SnSi4C5 (Cm)

The starting structure is that of SiC (F-43m), with 1/5 of the Si replaced by Sn in one ordered arrangement.

Method
Structure relaxed by PBE in the program VASP. Also run on that structure: the hybrid HSE06@PBE (GPAW). Relaxed separately: the machine-learned potential PET-MAD-S 1.6.

Computing times, on virtual CPUs of a shared server
Method | k-points | One run
PBE (VASP) | 9×9×4 | not given
GLLB-SC (GPAW) | 9×9×4 | 3.7 min on 2 CPUs
HSE06@PBE (GPAW) | 5×5×2 | 4.1 min on 2 CPUs
PET-MAD-S 1.6 | n/a | under 1 s on 1 CPU
One run is the wall time to compute the 10-atom cell from scratch, at fixed geometry with those k-points, plus any analysis of its bands, orbitals and charges, which differs between methods.

The HSE06@PBE k-mesh misses a band edge, which was reached by a step of 0.52 eV along the PBE bands. The formation energy's elemental references include diamond-cubic C. In PBE, the valence edge lies off the points of symmetry and was only roughly located, which at times puts the hole mass 10% or more off.

Properties
Band gap (eV): PBE gives 1.04, HSE06@PBE gives 1.88
Formation energy (eV/atom): PBE gives −0.008, PET-MAD-S 1.6 gives −0.063
Volume per atom (Å³): PBE gives 11.50, PET-MAD-S 1.6 gives 11.38
Bulk modulus (GPa): PET-MAD-S 1.6 gives 195
Harmonic-mean electron mass (m_e): PBE gives 0.300
Harmonic-mean hole mass (m_e): PBE gives 0.64

In PBE the gap is indirect; the valence edge is mainly C p; the conduction edge is mainly C s and Si p. The tight-binding model GFN1-xTB disagrees on the harmonic-mean electron mass, giving 0.427 m_e.

Stability
At 0 K, PET-MAD-S 1.6 finds no imaginary vibration in a supercell of 80 atoms.

Structure
The crystal is monoclinic, Cm (No. 8), with a = 10.586 Å, b = 3.186 Å, c = 7.831 Å, β = 119.4°. Its sites are C 2a (0.9956, 0, 0.992), 2a (0.4230, 0, 0.605), 2a (0.7952, 0, 0.205), 2a (0.2065, 0, 0.831), 2a (0.5781, 0, 0.364); Si 2a (0.5937, 0, 0.137), 2a (0.0075, 0, 0.756), 2a (0.3956, 0, 0.345), 2a (0.8038, 0, 0.965); Sn 2a (0.2009, 0, 0.550). Si has 4 C at 1.86 to 1.93 Å; Sn has 4 C at 2.12 to 2.17 Å.